Relaxed structures: V3CrAl2C2

Films of V3CrAl2C2 with (11-20) faces were cut to different thicknesses. Each has the bulk's composition, and bare surfaces. The in-plane lattice was held at the bulk's, and all atoms relaxed.

V3CrAl2C2 (P3m1), relaxed in PBEsol:
{"group": "P3m1", "cell": {"a": 2.866, "c": 12.884}, "sites": [["Al", "1a", 0, 0, 0.6729], ["Al", "1b", "1/3", "2/3", 0.1657], ["C", "1c", "2/3", "1/3", 0.4189], ["C", "1c", "2/3", "1/3", 0.9123], ["Cr", "1b", "1/3", "2/3", 0.8328], ["V", "1a", 0, 0, 0.3324], ["V", "1a", 0, 0, 0.9994], ["V", "1b", "1/3", "2/3", 0.5053]]}

The (11-20) surface of V3CrAl2C2 (P3m1), 4.3 Å film, relaxed in PBEsol:
24
Lattice="12.884 0 0 0 4.9639 0 0 0 15.8659" pbc="T T F"
C 1.159 4.144 6.511
C 7.499 4.117 6.468
Al 10.741 0.944 6.568
Al 4.231 2.314 6.579
V 12.75 2.747 6.748
V 6.274 0.591 6.772
V 8.709 2.671 6.767
Cr 2.276 0.663 6.909
V 8.571 0.02 7.933
V 0.004 0.063 7.933
C 7.489 1.633 7.933
C 1.053 1.736 7.933
Cr 2.131 3.275 7.933
V 6.417 3.257 7.933
Al 10.724 3.626 7.933
Al 4.247 4.609 7.933
Cr 2.276 0.663 8.957
V 6.274 0.591 9.094
V 8.709 2.671 9.099
V 12.75 2.747 9.117
Al 10.741 0.944 9.298
Al 4.231 2.314 9.287
C 1.159 4.144 9.355
C 7.499 4.117 9.398

The (11-20) surface of V3CrAl2C2 (P3m1), 5.7 Å film, spin-polarized, relaxed in PBEsol:
32
Lattice="12.884 0 0 0 4.9639 0 0 0 17.2989" pbc="T T F"
C 7.475 4.142 6.436
C 1.135 4.129 6.461
Al 10.741 0.856 6.57
Al 4.221 2.472 6.556
V 12.825 2.654 6.645
V 6.26 0.641 6.692
Cr 2.266 0.663 6.67
V 8.685 2.675 6.67
V 0.04 0.017 7.909
V 8.556 0.014 7.905
C 1.123 1.661 7.868
C 7.489 1.657 7.859
Cr 2.116 3.288 7.936
V 6.418 3.297 7.915
Al 10.752 3.446 7.976
Al 4.214 4.79 8.016
Al 10.752 0.964 9.323
Al 4.214 2.308 9.283
Cr 2.116 0.806 9.363
V 6.418 0.816 9.384
V 0.04 2.499 9.39
V 8.556 2.495 9.393
C 1.123 4.143 9.431
C 7.489 4.139 9.44
V 8.685 0.193 10.629
Cr 2.266 3.144 10.629
V 6.26 3.123 10.607
V 12.825 0.172 10.653
Al 10.741 3.338 10.729
Al 4.221 4.954 10.743
C 1.135 1.647 10.838
C 7.475 1.66 10.863

The (11-20) surface of V3CrAl2C2 (P3m1), 7.2 Å film, relaxed in PBEsol:
40
Lattice="12.884 0 0 0 4.9639 0 0 0 18.7318" pbc="T T F"
C 7.489 4.131 6.43
C 1.19 4.156 6.408
Al 10.755 0.865 6.607
Al 4.207 2.441 6.609
V 12.847 2.711 6.622
V 6.269 0.612 6.68
Cr 2.243 0.671 6.735
V 8.678 2.653 6.674
C 7.476 1.643 7.848
V 0.03 0.001 7.882
V 8.582 0.002 7.893
C 1.114 1.678 7.865
Cr 2.121 3.314 7.939
V 6.392 3.302 7.891
Al 10.752 3.4 7.957
Al 4.207 4.851 7.989
Cr 2.111 0.84 9.366
V 6.413 0.817 9.366
Al 10.743 0.871 9.366
Al 4.204 2.398 9.366
V 0.026 2.471 9.366
V 8.561 2.469 9.366
C 1.094 4.147 9.366
C 7.492 4.13 9.366
Al 4.207 4.851 10.743
V 8.582 0.002 10.839
Cr 2.121 3.314 10.793
V 6.392 3.302 10.841
Al 10.752 3.4 10.775
V 0.03 0.001 10.85
C 7.476 1.643 10.884
C 1.114 1.678 10.867
Cr 2.243 0.671 11.997
V 6.269 0.612 12.052
Al 10.755 0.865 12.125
Al 4.207 2.441 12.123
V 8.678 2.653 12.057
V 12.847 2.711 12.11
C 7.489 4.131 12.301
C 1.19 4.156 12.324
